Relaxed structures: Te

Films of Te with (0001) faces were cut to different thicknesses. Each has the bulk's composition, and bare surfaces. The in-plane lattice was held at the bulk's, and all atoms relaxed.

The (0001) surface of Te (P3121), 6.0 Å film, relaxed in r2SCAN (GPAW):
3
Lattice="4.5775 0 0 -2.2887 3.9642 0 0 0 16.9833" pbc="T T F"
Te -0.763 1.322 6.862
Te 1.526 2.642 8.492
Te 1.526 0 10.121

The (0001) surface of Te (P3121), 8.0 Å film, relaxed in r2SCAN (GPAW):
4
Lattice="4.5775 0 0 -2.2887 3.9642 0 0 0 18.9749" pbc="T T F"
Te 3.648 0.951 6.907
Te 1.596 2.831 8.541
Te 1.328 0.034 10.434
Te -0.358 1.28 12.068

The (0001) surface of Te (P3121), 10.0 Å film, relaxed in r2SCAN (GPAW):
5
Lattice="4.5775 0 0 -2.2887 3.9642 0 0 0 20.9666" pbc="T T F"
Te 3.858 1.219 6.967
Te 1.57 3.042 8.561
Te 1.57 0 10.483
Te 3.858 0.922 12.405
Te 1.57 2.745 13.999
